Relaxed structures: YSc7N8

The amount of C in YSc7N8 was varied, by putting it in place of one N atom (site 3 of 5) in cells of 32 and 16 atoms. In each cell the atoms and the lattice relaxed.

YSc7N8 (P4/mmm), relaxed in r2SCAN (our DFT code):
{"group": "P4/mmm", "cell": {"a": 3.228, "c": 18.184}, "sites": [["N", "1c", 0.5, 0.5, 0], ["N", "1d", 0.5, 0.5, 0.5], ["N", "2g", 0, 0, 0.1227], ["N", "2g", 0, 0, 0.3671], ["N", "2h", 0.5, 0.5, 0.2458], ["Sc", "1a", 0, 0, 0], ["Sc", "2g", 0, 0, 0.2455], ["Sc", "2h", 0.5, 0.5, 0.1227], ["Sc", "2h", 0.5, 0.5, 0.3676], ["Y", "1b", 0, 0, 0.5]]}

YSc7N8 (P4/mmm), relaxed in vdW-DF2 (VASP):
{"group": "P4/mmm", "cell": {"a": 3.287, "c": 18.51}, "sites": [["N", "1c", 0.5, 0.5, 0], ["N", "1d", 0.5, 0.5, 0.5], ["N", "2g", 0, 0, 0.1226], ["N", "2g", 0, 0, 0.3669], ["N", "2h", 0.5, 0.5, 0.2456], ["Sc", "1a", 0, 0, 0], ["Sc", "2g", 0, 0, 0.2454], ["Sc", "2h", 0.5, 0.5, 0.1226], ["Sc", "2h", 0.5, 0.5, 0.3672], ["Y", "1b", 0, 0, 0.5]]}

YSc7N8 (P4/mmm), relaxed in r2SCAN+D3(BJ)-ATM (our DFT code):
{"group": "P4/mmm", "cell": {"a": 3.22, "c": 18.139}, "sites": [["N", "1c", 0.5, 0.5, 0], ["N", "1d", 0.5, 0.5, 0.5], ["N", "2g", 0, 0, 0.1227], ["N", "2g", 0, 0, 0.3672], ["N", "2h", 0.5, 0.5, 0.2458], ["Sc", "1a", 0, 0, 0], ["Sc", "2g", 0, 0, 0.2455], ["Sc", "2h", 0.5, 0.5, 0.1228], ["Sc", "2h", 0.5, 0.5, 0.3677], ["Y", "1b", 0, 0, 0.5]]}

YSc7N8 (P4/mmm), relaxed in PBE0 (our DFT code):
{"group": "P4/mmm", "cell": {"a": 3.22, "c": 18.144}, "sites": [["N", "1c", 0.5, 0.5, 0], ["N", "1d", 0.5, 0.5, 0.5], ["N", "2g", 0, 0, 0.1227], ["N", "2g", 0, 0, 0.3671], ["N", "2h", 0.5, 0.5, 0.2458], ["Sc", "1a", 0, 0, 0], ["Sc", "2g", 0, 0, 0.2455], ["Sc", "2h", 0.5, 0.5, 0.1227], ["Sc", "2h", 0.5, 0.5, 0.3676], ["Y", "1b", 0, 0, 0.5]]}

YSc7N8 (P4/mmm), relaxed in HSE06 (our DFT code):
{"group": "P4/mmm", "cell": {"a": 3.22, "c": 18.143}, "sites": [["N", "1c", 0.5, 0.5, 0], ["N", "1d", 0.5, 0.5, 0.5], ["N", "2g", 0, 0, 0.1227], ["N", "2g", 0, 0, 0.3671], ["N", "2h", 0.5, 0.5, 0.2458], ["Sc", "1a", 0, 0, 0], ["Sc", "2g", 0, 0, 0.2455], ["Sc", "2h", 0.5, 0.5, 0.1227], ["Sc", "2h", 0.5, 0.5, 0.3676], ["Y", "1b", 0, 0, 0.5]]}

C substituting for N (site 3 of 5) in YSc7N8 (P4/mmm), 6.25% C, spin-polarized, relaxed in r2SCAN (our DFT code):
32
Lattice="-3.2286 3.2286 0 -3.2286 -3.2286 0 3.2286 0 18.3242" pbc="T T T"
Sc -1.614 -1.614 2.212
N -3.229 0 2.224
N 0 0 2.218
Sc -1.614 1.614 2.212
Sc 0 0 4.42
N -1.614 -1.614 4.455
Sc -3.229 0 4.455
N -1.614 1.614 4.455
Sc -1.614 -1.614 6.671
N -3.229 0 6.719
C 0 0 6.723
Sc -1.614 1.614 6.671
Y -3.229 0 9.148
Y 0 0 9.218
N -1.614 -1.614 9.33
N -1.614 1.614 9.33
Sc -1.614 -1.614 11.594
N -3.229 0 11.642
N 0 0 11.643
Sc -1.614 1.614 11.594
Sc -3.229 0 13.824
Sc 0 0 13.834
N -1.614 -1.614 13.853
N -1.614 1.614 13.853
Sc -1.614 -1.614 16.066
N -3.229 0 16.088
N 0 0 16.084
Sc -1.614 1.614 16.066
N -1.614 -1.614 18.315
Sc -3.229 0 18.297
Sc 0 0 18.304
N -1.614 1.614 18.315

C substituting for N (site 3 of 5) in YSc7N8 (P4/mmm), 6.25% C, spin-polarized, relaxed in PBEsol (our DFT code):
32
Lattice="-3.2046 3.2046 0 -3.2046 -3.2046 0 3.2046 0 18.1903" pbc="T T T"
Sc -1.602 -1.602 2.197
N -3.205 0 2.212
N 0 0 2.207
Sc -1.602 1.602 2.197
N -1.602 -1.602 4.429
Sc -3.205 0 4.424
Sc 0 0 4.391
N -1.602 1.602 4.429
Sc -1.602 -1.602 6.626
Sc -1.602 1.602 6.626
N -3.205 0 6.676
C 0 0 6.678
Y -3.205 0 9.077
Y 0 0 9.143
N -1.602 -1.602 9.268
N -1.602 1.602 9.268
Sc -1.602 -1.602 11.502
Sc -1.602 1.602 11.502
N -3.205 0 11.553
N 0 0 11.551
Sc -3.205 0 13.718
Sc 0 0 13.728
N -1.602 -1.602 13.751
N -1.602 1.602 13.751
Sc -1.602 -1.602 15.945
Sc -1.602 1.602 15.945
N -3.205 0 15.972
N 0 0 15.966
N -1.602 -1.602 18.184
Sc -3.205 0 18.163
Sc 0 0 18.17
N -1.602 1.602 18.184

C substituting for N (site 3 of 5) in YSc7N8 (P4/mmm), 6.25% C, spin-polarized, relaxed in vdW-DF2 (VASP):
32
Lattice="-3.2862 3.2862 0 -3.2862 -3.2862 0 3.2862 0 18.6589" pbc="T T T"
Sc -1.643 -1.643 2.25
Sc -1.643 1.643 2.25
N -3.286 0 2.266
N 0 0 2.257
N -1.643 -1.643 4.536
Sc -3.286 0 4.529
Sc 0 0 4.502
N -1.643 1.643 4.536
Sc -1.643 -1.643 6.784
N -3.286 0 6.843
C 0 0 6.837
Sc -1.643 1.643 6.784
Y -3.286 0 9.318
Y 0 0 9.385
N -1.643 -1.643 9.497
N -1.643 1.643 9.497
Sc -1.643 -1.643 11.811
Sc -1.643 1.643 11.811
N -3.286 0 11.861
N 0 0 11.861
N -1.643 -1.643 14.11
Sc -3.286 0 14.079
Sc 0 0 14.088
N -1.643 1.643 14.11
Sc -1.643 -1.643 16.36
N -3.286 0 16.385
N 0 0 16.381
Sc -1.643 1.643 16.36
Sc -3.286 0 18.631
Sc 0 0 18.637
N -1.643 -1.643 18.651
N -1.643 1.643 18.651

C substituting for N (site 3 of 5) in YSc7N8 (P4/mmm), 6.25% C, spin-polarized, relaxed in r2SCAN+D3(BJ)-ATM (our DFT code):
32
Lattice="-3.2198 3.2198 0 -3.2198 -3.2198 0 3.2198 0 18.2819" pbc="T T T"
Sc -1.61 -1.61 2.207
N -3.22 0 2.22
N 0 0 2.213
Sc -1.61 1.61 2.207
N -1.61 -1.61 4.447
Sc -3.22 0 4.445
Sc 0 0 4.412
N -1.61 1.61 4.447
Sc -1.61 -1.61 6.661
N -3.22 0 6.706
C 0 0 6.707
Sc -1.61 1.61 6.661
Y -3.22 0 9.126
Y 0 0 9.198
N -1.61 -1.61 9.301
N -1.61 1.61 9.301
Sc -1.61 -1.61 11.568
N -3.22 0 11.612
N 0 0 11.614
Sc -1.61 1.61 11.568
N -1.61 -1.61 13.819
Sc -3.22 0 13.793
Sc 0 0 13.803
N -1.61 1.61 13.819
Sc -1.61 -1.61 16.029
N 0 0 16.047
Sc -1.61 1.61 16.029
N -3.22 0 16.05
N -1.61 -1.61 18.273
Sc -3.22 0 18.256
Sc 0 0 18.262
N -1.61 1.61 18.273

C substituting for N (site 3 of 5) in YSc7N8 (P4/mmm), 6.25% C, spin-polarized, relaxed in HSE06 (our DFT code):
32
Lattice="-3.2255 3.2255 0 -3.2255 -3.2255 0 3.2255 0 18.2195" pbc="T T T"
Sc -1.613 -1.613 2.209
N -3.225 0 2.211
N 0 0 2.215
Sc -1.613 1.613 2.209
N -1.613 -1.613 4.443
Sc 0 0 4.4
N -1.613 1.613 4.443
Sc -3.225 0 4.455
Sc -1.613 -1.613 6.683
N -3.225 0 6.678
C 0 0 6.7
Sc -1.613 1.613 6.683
Y -3.225 0 9.097
N -1.613 -1.613 9.182
Y 0 0 9.197
N -1.613 1.613 9.182
Sc -1.613 -1.613 11.534
Sc -1.613 1.613 11.534
N -3.225 0 11.56
N 0 0 11.561
Sc -3.225 0 13.745
N -1.613 -1.613 13.758
Sc 0 0 13.761
N -1.613 1.613 13.758
Sc -1.613 -1.613 15.977
N -3.225 0 15.992
N 0 0 15.983
Sc -1.613 1.613 15.977
N -1.613 -1.613 18.21
Sc -3.225 0 18.195
Sc 0 0 18.208
N -1.613 1.613 18.21

C substituting for N (site 3 of 5) in YSc7N8 (P4/mmm), 12.5% C, spin-polarized, relaxed in r2SCAN (our DFT code):
16
Lattice="3.2352 0 0 0 3.2352 0 0 0 18.4139" pbc="T T T"
N 0 0 2.201
Sc 1.618 1.618 2.198
Sc 0 0 4.412
N 1.618 1.618 4.426
C 0 0 6.748
Sc 1.618 1.618 6.68
Y 0 0 9.268
N 1.618 1.618 9.456
N 0 0 11.734
Sc 1.618 1.618 11.673
Sc 0 0 13.909
N 1.618 1.618 13.942
Sc 1.618 1.618 16.144
N 0 0 16.168
Sc 0 0 18.376
N 1.618 1.618 18.39

C substituting for N (site 3 of 5) in YSc7N8 (P4/mmm), 12.5% C, spin-polarized, relaxed in PBEsol (our DFT code):
16
Lattice="3.2118 0 0 0 3.2118 0 0 0 18.259" pbc="T T T"
N 0 0 2.189
Sc 1.606 1.606 2.185
Sc 0 0 4.383
N 1.606 1.606 4.4
Sc 1.606 1.606 6.635
C 0 0 6.697
Y 0 0 9.182
N 1.606 1.606 9.367
N 0 0 11.623
Sc 1.606 1.606 11.566
Sc 0 0 13.787
N 1.606 1.606 13.819
N 0 0 16.03
Sc 1.606 1.606 16.006
Sc 0 0 18.224
N 1.606 1.606 18.238

C substituting for N (site 3 of 5) in YSc7N8 (P4/mmm), 12.5% C, spin-polarized, relaxed in vdW-DF2 (VASP):
16
Lattice="3.2933 0 0 0 3.2933 0 0 0 18.7455" pbc="T T T"
N 0 0 2.241
Sc 1.647 1.647 2.237
Sc 0 0 4.492
N 1.647 1.647 4.506
Sc 1.647 1.647 6.79
C 0 0 6.867
Y 0 0 9.431
N 1.647 1.647 9.624
N 0 0 11.95
Sc 1.647 1.647 11.884
Sc 0 0 14.161
N 1.647 1.647 14.197
Sc 1.647 1.647 16.435
N 0 0 16.462
Sc 0 0 18.708
N 1.647 1.647 18.723

C substituting for N (site 3 of 5) in YSc7N8 (P4/mmm), 12.5% C, spin-polarized, relaxed in r2SCAN+D3(BJ)-ATM (our DFT code):
16
Lattice="3.2273 0 0 0 3.2273 0 0 0 18.3596" pbc="T T T"
N 0 0 2.196
Sc 1.614 1.614 2.194
Sc 0 0 4.403
N 1.614 1.614 4.417
C 0 0 6.732
Sc 1.614 1.614 6.667
Y 0 0 9.238
N 1.614 1.614 9.421
Sc 1.614 1.614 11.635
N 0 0 11.694
Sc 0 0 13.867
N 1.614 1.614 13.898
N 0 0 16.119
Sc 1.614 1.614 16.096
Sc 0 0 18.323
N 1.614 1.614 18.337
